Crystal record: K4SSe (C2/m)

K4SSe was derived from Tl4SSe (C2/m) by replacing Tl by K.

rVV10: plane-wave DFT (our DFT code), gave the structure
HSE06: hybrid DFT (our DFT code), at the rVV10 geometry
r2SCAN+rVV10: meta-GGA DFT (our DFT code), relaxed for itself
r2SCAN-L: meta-GGA DFT (VASP), at the rVV10 geometry

Computing times, on virtual CPUs of a shared AMD EPYC server
Method | k-points | One run
rVV10 (our DFT code) | 9×9×9 | 85 s on 1 CPU
r2SCAN+rVV10 (our DFT code) | 9×9×9 | 81 s on 1 CPU
r2SCAN-L (VASP) | 9×9×9 | not given
HSE06 (our DFT code) | 9×9×9 | 55 s on 12 CPUs
One run is the wall time to compute the 6-atom cell from scratch, at fixed geometry with those k-points, plus any analysis of its bands, orbitals and charges, which differs between methods.

The cell's proportions changed by 107% as it relaxed. A machine-learned potential finds that this structure, once disturbed, distorts and gains at least 149 meV per atom. The formation energy's elemental references include the S8 molecule. r2SCAN-L is an orbital-free form of r2SCAN, which takes the density's Laplacian in place of the kinetic energy density. r2SCAN-L typically makes a semiconductor's gap 0.8 eV too narrow. The geometry comes from the rVV10 functional, which tends to make lattice constants too large, by up to about 3%.

Monoclinic, C2/m (No. 12), with a = 10.478 Å, b = 4.360 Å, c = 8.722 Å, β = 115.3°
S 2c (0, 0, 1/2)
Se 2a (0, 0, 0)
K 4i (0.3483, 0, 0.181), 4i (0.6568, 0, 0.332)

Band gap (eV): rVV10 gives 1.43, HSE06 gives 2.54, r2SCAN+rVV10 gives 2.21, r2SCAN-L gives 1.99
Formation energy (eV/atom): rVV10 gives −1.050, r2SCAN+rVV10 gives −1.168
Volume per atom (Å³): rVV10 gives 30.01, r2SCAN+rVV10 gives 29.30
Bulk modulus (GPa): rVV10 gives 21, r2SCAN+rVV10 gives 23
Harmonic-mean electron mass (m_e): rVV10 gives 0.253, HSE06 gives 0.290, r2SCAN+rVV10 gives 0.298, r2SCAN-L gives 0.307
Shear modulus (GPa): rVV10 gives 6, r2SCAN+rVV10 gives 8
Debye temperature from elasticity (K): rVV10 gives 169, r2SCAN+rVV10 gives 197

In rVV10 the gap is indirect; the valence edge is mainly Se p.

At 0 K, rVV10 finds no imaginary vibration at the zone centre.